InGa2Al2As5 (R3m)

This crystal was modelled from InGa2Al2Sb5 (R3m; itself made from InGa4Sb5 by substitution) by replacing Sb by As.

Method
We optimised the atoms and lattice with plane-wave PBEsol, keeping the symmetry. We then ran r2SCAN on the result. For comparison we relaxed it with the machine-learned potential PET-MAD-S 1.6.

Computing times, on virtual CPUs of a shared Intel Xeon (Granite Rapids) server
Method | k-points | One run
PBEsol | 7×7×7 | 3.9 min on 1 CPU
r2SCAN | 7×7×7 | 3.3 min on 1 CPU
PET-MAD-S 1.6 | n/a | under 1 s on 1 CPU
One run is the wall time to compute the 10-atom cell from scratch, at fixed geometry with those k-points, plus any analysis of its bands, orbitals and charges, which differs between methods.

Structure
{"space_group": "R3m (No. 160, hexagonal axes)", "abc_angstrom": [4.066, 4.066, 49.846], "angles": [90, 90, 120], "sites": [["Al", "3a", 0, 0, 0.0022], ["Al", "3a", 0, 0, 0.4007], ["Ga", "3a", 0, 0, 0.7993], ["Ga", "3a", 0, 0, 0.1976], ["In", "3a", 0, 0, 0.6004], ["As", "3a", 0, 0, 0.0516], ["As", "3a", 0, 0, 0.45], ["As", "3a", 0, 0, 0.8485], ["As", "3a", 0, 0, 0.2465], ["As", "3a", 0, 0, 0.6531]]}

Stability
At 0 K, PET-MAD-S 1.6 finds no imaginary vibration in a supercell of 40 atoms.

Properties
Property | PBEsol | PET-MAD-S 1.6 | r2SCAN
Band gap (eV) | 0.31 | n/a | 0.84
Formation energy (eV/atom) | −0.322 | −0.482 | n/a
Volume per atom (Å³) | 23.79 | 23.95 | n/a
Bulk modulus (GPa) | n/a | 63 | n/a
Harmonic-mean electron mass (m_e) | 0.037 | n/a | 0.072
Harmonic-mean hole mass (m_e) | 0.11 | n/a | 0.20

In PBEsol the gap is direct; the valence edge is mainly As p; the conduction edge is mainly Ga s and As s.